MgIn2Ru3Ir3Sn3 (Imm2)

This crystal was modelled from MgRuIrSn (F-43m) by replacing 66.7% of the Mg by In in an ordered pattern.

How was it computed?
The geometry is from r2SCAN (our DFT code, 500 eV cutoff) under symmetry constraints. Values from the hybrid HSE06 (our DFT code), PBEsol (our DFT code) and the machine-learned potential SevenNet-l3i5 follow a separate relaxation.

Computing times, on virtual CPUs of a shared AMD EPYC server
Method | k-points | One run
r2SCAN (our DFT code) | 7×7×7 | 3.4 min on 1 CPU
PBEsol (our DFT code) | 7×7×7 | 2.2 min on 1 CPU
rMS-RPBEl (VASP) | 7×7×7 | not given
r2SCAN+SOC (our DFT code) | 7×7×7 | 2.2 min on 4 CPUs
HSE06 (our DFT code) | 7×7×7 | 65 s on 16 CPUs
SevenNet-l3i5 | n/a | under 1 s on 1 CPU
One run is the wall time to compute the 12-atom cell from scratch, at fixed geometry with those k-points, plus any analysis of its bands, orbitals and charges, which differs between methods.

HSE06 tends to make a metal's bands too wide and its moments too large, so a GGA is often nearer to measurement. The density of states is a broadened average over interpolated bands, and can be 20% or more from the value at the Fermi level itself.

Where are the atoms?
The crystal is orthorhombic (Imm2). Its primitive cell in fractional coordinates:
a, b, c = 4.507, 6.386, 7.815 Å; α, β, γ = 65.89°, 106.76°, 90°
Mg 0 0.0002 0
In 0.3324 0.6675 0.6647
In 0.6676 0.3323 0.3353
Ru 0.5 0.7461 0
Ru 0.8323 0.4194 0.6646
Ru 0.1677 0.084 0.3354
Sn 0 0.4998 0
Sn 0.3381 0.1618 0.6762
Sn 0.6619 0.838 0.3238
Ir 0.5 0.2511 0
Ir 0.8333 0.9166 0.6666
Ir 0.1667 0.5832 0.3334

What is known of its stability?
At 0 K, r2SCAN finds no imaginary vibration at the zone centre. Its r2SCAN energy of mixing from MgRuIrSn and InRuIrSn in the F-43m structure is −26 meV/atom.

What does the calculation predict?
Property | r2SCAN | HSE06 | PBEsol | SevenNet-l3i5
Formation energy (eV/atom) | −0.183 | −0.317 | −0.144 | −0.095
Volume per atom (Å³) | 16.23 | 16.05 | 16.07 | 16.83
Bulk modulus (GPa) | n/a | n/a | 194 | 150
Density of states within 0.4 eV of E_F (states/eV per atom) | 0.27 | 0.15 | 0.33 | n/a
Shear modulus (GPa) | n/a | n/a | 85 | 16
Debye temperature from elasticity (K) | n/a | n/a | 339 | 151

It has no band gap in r2SCAN, and the states at the Fermi level are mainly Ru d and Ir d. It has none in HSE06 either.